Relaxed structures: W4S3Se5

The S and Se atoms of W4S3Se5 were arranged in different patterns on the sites that they share. All patterns used one cell of 12 atoms with 8 of these sites, and the atoms and the lattice relaxed.

W4S3Se5 (Cm), Cm order with 50% unlike pairs, relaxed in r2SCAN+D3(BJ) (VASP):
{"group": "Cm", "cell": {"a": 26.295, "b": 3.25, "c": 5.624, "beta": 101.99}, "sites": [["S", "2a", 0.0655, 0, 0.3953], ["S", "2a", 0.1855, 0, 0.5122], ["S", "2a", 0.3142, 0, 0.9871], ["Se", "2a", 0.0605, 0.5, 0.8916], ["Se", "2a", 0.1907, 0.5, 0.0175], ["Se", "2a", 0.3078, 0.5, 0.4816], ["Se", "2a", 0.4383, 0.5, 0.6069], ["Se", "2a", 0.4396, 0, 0.1102], ["W", "2a", 0.1255, 0, 0.7813], ["W", "2a", 0.1256, 0.5, 0.2935], ["W", "2a", 0.3732, 0.5, 0.2082], ["W", "2a", 0.3734, 0, 0.7146]]}

W4S3Se5 (Cm), Cm order with 50% unlike pairs, relaxed in PBE+D3(BJ) (VASP):
{"group": "Cm", "cell": {"a": 25.742, "b": 3.233, "c": 5.593, "beta": 102.16}, "sites": [["S", "2a", 0.0636, 0, 0.3931], ["S", "2a", 0.1873, 0, 0.5135], ["S", "2a", 0.3123, 0, 0.9855], ["Se", "2a", 0.0582, 0.5, 0.8891], ["Se", "2a", 0.1929, 0.5, 0.019], ["Se", "2a", 0.3056, 0.5, 0.4802], ["Se", "2a", 0.4406, 0.5, 0.6091], ["Se", "2a", 0.4419, 0, 0.113], ["W", "2a", 0.1255, 0, 0.7812], ["W", "2a", 0.1255, 0.5, 0.2928], ["W", "2a", 0.3732, 0.5, 0.2086], ["W", "2a", 0.3734, 0, 0.7149]]}

W4S3Se5 (Cm), Cm order with 55% unlike pairs, relaxed in r2SCAN+D3(BJ) (VASP):
{"group": "Cm", "cell": {"a": 26.322, "b": 3.25, "c": 5.62, "beta": 101.73}, "sites": [["S", "2a", 0.1829, 0, 0.5006], ["S", "2a", 0.313, 0, 0.9797], ["S", "2a", 0.4302, 0.5, 0.5917], ["Se", "2a", 0.0579, 0, 0.3816], ["Se", "2a", 0.059, 0.5, 0.8824], ["Se", "2a", 0.1895, 0.5, 0.0066], ["Se", "2a", 0.3053, 0.5, 0.4739], ["Se", "2a", 0.4377, 0, 0.0995], ["W", "2a", 0.1239, 0.5, 0.2805], ["W", "2a", 0.1241, 0, 0.7752], ["W", "2a", 0.3715, 0.5, 0.203], ["W", "2a", 0.3716, 0, 0.7026]]}

W4S3Se5 (Cm), Cm order with 55% unlike pairs, relaxed in PBE+D3(BJ) (VASP):
{"group": "Cm", "cell": {"a": 25.764, "b": 3.233, "c": 5.589, "beta": 101.91}, "sites": [["S", "2a", 0.1848, 0, 0.5022], ["S", "2a", 0.3111, 0, 0.9781], ["S", "2a", 0.4323, 0.5, 0.5937], ["Se", "2a", 0.0557, 0, 0.3795], ["Se", "2a", 0.0566, 0.5, 0.8798], ["Se", "2a", 0.1918, 0.5, 0.0083], ["Se", "2a", 0.3031, 0.5, 0.4725], ["Se", "2a", 0.4399, 0, 0.1019], ["W", "2a", 0.124, 0.5, 0.28], ["W", "2a", 0.1241, 0, 0.7753], ["W", "2a", 0.3715, 0.5, 0.2034], ["W", "2a", 0.3717, 0, 0.7028]]}

W4S3Se5 (Cm), Cm order with 45% unlike pairs, relaxed in r2SCAN+D3(BJ) (VASP):
{"group": "Cm", "cell": {"a": 26.348, "b": 3.249, "c": 5.625, "beta": 102.0}, "sites": [["S", "2a", 0.0626, 0, 0.7345], ["S", "2a", 0.1825, 0, 0.8519], ["S", "2a", 0.3117, 0.5, 0.1575], ["Se", "2a", 0.0578, 0.5, 0.2288], ["Se", "2a", 0.1875, 0.5, 0.3545], ["Se", "2a", 0.3053, 0, 0.6529], ["Se", "2a", 0.4356, 0, 0.7787], ["Se", "2a", 0.4369, 0.5, 0.2803], ["W", "2a", 0.1225, 0.5, 0.9527], ["W", "2a", 0.1227, 0, 0.4656], ["W", "2a", 0.3706, 0.5, 0.5457], ["W", "2a", 0.3708, 0, 0.0522]]}

W4S3Se5 (Cm), Cm order with 45% unlike pairs, relaxed in PBE+D3(BJ) (VASP):
{"group": "Cm", "cell": {"a": 25.793, "b": 3.232, "c": 5.595, "beta": 102.15}, "sites": [["S", "2a", 0.0606, 0, 0.7326], ["S", "2a", 0.1844, 0, 0.8535], ["S", "2a", 0.3098, 0.5, 0.1559], ["Se", "2a", 0.0555, 0.5, 0.2266], ["Se", "2a", 0.1896, 0.5, 0.3559], ["Se", "2a", 0.3032, 0, 0.6514], ["Se", "2a", 0.4379, 0, 0.7808], ["Se", "2a", 0.4391, 0.5, 0.2826], ["W", "2a", 0.1224, 0.5, 0.9525], ["W", "2a", 0.1226, 0, 0.4653], ["W", "2a", 0.3706, 0.5, 0.546], ["W", "2a", 0.3708, 0, 0.0523]]}

W4S3Se5 (Cm), Cm order with 40% unlike pairs, relaxed in r2SCAN+D3(BJ) (VASP):
{"group": "Cm", "cell": {"a": 26.27, "b": 3.249, "c": 5.626, "beta": 102.35}, "sites": [["S", "2a", 0.1818, 0, 0.5074], ["S", "2a", 0.4346, 0, 0.094], ["S", "2a", 0.4347, 0.5, 0.5939], ["Se", "2a", 0.056, 0, 0.3813], ["Se", "2a", 0.0572, 0.5, 0.8835], ["Se", "2a", 0.188, 0.5, 0.0139], ["Se", "2a", 0.3092, 0.5, 0.4693], ["Se", "2a", 0.3093, 0, 0.9682], ["W", "2a", 0.1225, 0.5, 0.2848], ["W", "2a", 0.1225, 0, 0.7783], ["W", "2a", 0.3753, 0.5, 0.2015], ["W", "2a", 0.3754, 0, 0.7013]]}

W4S3Se5 (Cm), Cm order with 40% unlike pairs, relaxed in PBE+D3(BJ) (VASP):
{"group": "Cm", "cell": {"a": 25.719, "b": 3.232, "c": 5.596, "beta": 102.56}, "sites": [["S", "2a", 0.1839, 0, 0.5095], ["S", "2a", 0.4365, 0, 0.096], ["S", "2a", 0.4366, 0.5, 0.5958], ["Se", "2a", 0.0538, 0, 0.3791], ["Se", "2a", 0.0551, 0.5, 0.8814], ["Se", "2a", 0.1903, 0.5, 0.0162], ["Se", "2a", 0.307, 0.5, 0.4672], ["Se", "2a", 0.3071, 0, 0.9657], ["W", "2a", 0.1226, 0, 0.7786], ["W", "2a", 0.1227, 0.5, 0.2849], ["W", "2a", 0.3753, 0.5, 0.2016], ["W", "2a", 0.3755, 0, 0.7013]]}
